Relaxed structures: GaAl3P2As2

In GaAl3P2As2, every Ga atom was replaced by B or In. Each began in the structure of GaAl3P2As2, and the atoms and the lattice relaxed within its symmetry.

GaAl3P2As2 (Pmm2), relaxed in LDA (VASP):
{"group": "Pmm2", "cell": {"a": 3.916, "b": 3.917, "c": 11.047}, "sites": [["Al", "1a", 0, 0, 0.5007], ["Al", "1a", 0, 0, 0.9991], ["Al", "1d", 0.5, 0.5, 0.2409], ["As", "1b", 0, 0.5, 0.3709], ["As", "1c", 0.5, 0, 0.6304], ["Ga", "1d", 0.5, 0.5, 0.7591], ["P", "1b", 0, 0.5, 0.8789], ["P", "1c", 0.5, 0, 0.12]]}

GaAl3P2As2 (Pmm2), relaxed in SCAN+rVV10 (VASP):
{"group": "Pmm2", "cell": {"a": 3.93, "b": 3.932, "c": 11.103}, "sites": [["Al", "1a", 0, 0, 0.0003], ["Al", "1a", 0, 0, 0.4998], ["Al", "1d", 0.5, 0.5, 0.7589], ["As", "1b", 0, 0.5, 0.3708], ["As", "1c", 0.5, 0, 0.6293], ["Ga", "1d", 0.5, 0.5, 0.2412], ["P", "1b", 0, 0.5, 0.8796], ["P", "1c", 0.5, 0, 0.1202]]}

BAl3P2As2 (Pmm2), relaxed in r2SCAN (our DFT code):
{"group": "Pmm2", "cell": {"a": 3.746, "b": 3.764, "c": 10.966}, "sites": [["Al", "1a", 0, 0, 0.5147], ["Al", "1a", 0, 0, 0.9846], ["Al", "1d", 0.5, 0.5, 0.2413], ["As", "1b", 0, 0.5, 0.3787], ["As", "1c", 0.5, 0, 0.6539], ["B", "1d", 0.5, 0.5, 0.7584], ["P", "1b", 0, 0.5, 0.8551], ["P", "1c", 0.5, 0, 0.1134]]}

BAl3P2As2 (Pmm2), relaxed in LDA (VASP):
{"group": "Pmm2", "cell": {"a": 3.71, "b": 3.734, "c": 10.913}, "sites": [["Al", "1a", 0, 0, 0.5156], ["Al", "1a", 0, 0, 0.9836], ["Al", "1d", 0.5, 0.5, 0.2408], ["As", "1b", 0, 0.5, 0.379], ["As", "1c", 0.5, 0, 0.6557], ["B", "1d", 0.5, 0.5, 0.759], ["P", "1b", 0, 0.5, 0.8536], ["P", "1c", 0.5, 0, 0.1128]]}

BAl3P2As2 (Pmm2), relaxed in SCAN+rVV10 (VASP):
{"group": "Pmm2", "cell": {"a": 3.733, "b": 3.751, "c": 10.935}, "sites": [["Al", "1a", 0, 0, 0.5148], ["Al", "1a", 0, 0, 0.9845], ["Al", "1d", 0.5, 0.5, 0.2408], ["As", "1b", 0, 0.5, 0.3785], ["As", "1c", 0.5, 0, 0.6542], ["B", "1d", 0.5, 0.5, 0.7588], ["P", "1b", 0, 0.5, 0.8552], ["P", "1c", 0.5, 0, 0.1131]]}

InAl3P2As2 (Pmm2), relaxed in r2SCAN (our DFT code):
{"group": "Pmm2", "cell": {"a": 4.009, "b": 4.022, "c": 11.368}, "sites": [["Al", "1a", 0, 0, 0.509], ["Al", "1a", 0, 0, 0.9909], ["Al", "1d", 0.5, 0.5, 0.7585], ["As", "1b", 0, 0.5, 0.3865], ["As", "1c", 0.5, 0, 0.634], ["In", "1d", 0.5, 0.5, 0.2412], ["P", "1b", 0, 0.5, 0.8749], ["P", "1c", 0.5, 0, 0.105]]}

InAl3P2As2 (Pmm2), relaxed in LDA (VASP):
{"group": "Pmm2", "cell": {"a": 3.983, "b": 3.995, "c": 11.257}, "sites": [["Al", "1a", 0, 0, 0.5084], ["Al", "1a", 0, 0, 0.9914], ["Al", "1d", 0.5, 0.5, 0.759], ["As", "1b", 0, 0.5, 0.3853], ["As", "1c", 0.5, 0, 0.6339], ["In", "1d", 0.5, 0.5, 0.2408], ["P", "1b", 0, 0.5, 0.8755], ["P", "1c", 0.5, 0, 0.1057]]}

InAl3P2As2 (Pmm2), relaxed in SCAN+rVV10 (VASP):
{"group": "Pmm2", "cell": {"a": 3.993, "b": 4.005, "c": 11.331}, "sites": [["Al", "1a", 0, 0, 0.5087], ["Al", "1a", 0, 0, 0.9912], ["Al", "1d", 0.5, 0.5, 0.7587], ["As", "1b", 0, 0.5, 0.3861], ["As", "1c", 0.5, 0, 0.6339], ["In", "1d", 0.5, 0.5, 0.2413], ["P", "1b", 0, 0.5, 0.8751], ["P", "1c", 0.5, 0, 0.1052]]}

InAl3P2As2 (Pmm2), held on the lattice of GaAl3P2As2, relaxed in r2SCAN (our DFT code):
{"group": "Pmm2", "cell": {"a": 3.943, "b": 3.944, "c": 11.13}, "sites": [["Al", "1a", 0, 0, 0.5093], ["Al", "1a", 0, 0, 0.9907], ["Al", "1d", 0.5, 0.5, 0.7587], ["As", "1b", 0, 0.5, 0.3867], ["As", "1c", 0.5, 0, 0.634], ["In", "1d", 0.5, 0.5, 0.2412], ["P", "1b", 0, 0.5, 0.8748], ["P", "1c", 0.5, 0, 0.1045]]}

InAl3P2As2 (Pmm2), held on the lattice of GaAl3P2As2, relaxed in PBEsol (our DFT code):
{"group": "Pmm2", "cell": {"a": 3.939, "b": 3.939, "c": 11.11}, "sites": [["Al", "1a", 0, 0, 0.009], ["Al", "1a", 0, 0, 0.4909], ["Al", "1d", 0.5, 0.5, 0.2408], ["As", "1b", 0, 0.5, 0.3659], ["As", "1c", 0.5, 0, 0.614], ["In", "1d", 0.5, 0.5, 0.7592], ["P", "1b", 0, 0.5, 0.8953], ["P", "1c", 0.5, 0, 0.1248]]}

InAl3P2As2 (Pmm2), held on the lattice of GaAl3P2As2, relaxed in LDA (VASP):
{"group": "Pmm2", "cell": {"a": 3.916, "b": 3.917, "c": 11.047}, "sites": [["Al", "1a", 0, 0, 0.0087], ["Al", "1a", 0, 0, 0.4912], ["Al", "1d", 0.5, 0.5, 0.2407], ["As", "1b", 0, 0.5, 0.366], ["As", "1c", 0.5, 0, 0.6144], ["In", "1d", 0.5, 0.5, 0.7593], ["P", "1b", 0, 0.5, 0.8949], ["P", "1c", 0.5, 0, 0.1247]]}

InAl3P2As2 (Pmm2), held on the lattice of GaAl3P2As2, relaxed in SCAN+rVV10 (VASP):
{"group": "Pmm2", "cell": {"a": 3.93, "b": 3.932, "c": 11.104}, "sites": [["Al", "1a", 0, 0, 0.509], ["Al", "1a", 0, 0, 0.9911], ["Al", "1d", 0.5, 0.5, 0.759], ["As", "1b", 0, 0.5, 0.3862], ["As", "1c", 0.5, 0, 0.634], ["In", "1d", 0.5, 0.5, 0.241], ["P", "1b", 0, 0.5, 0.8751], ["P", "1c", 0.5, 0, 0.1047]]}
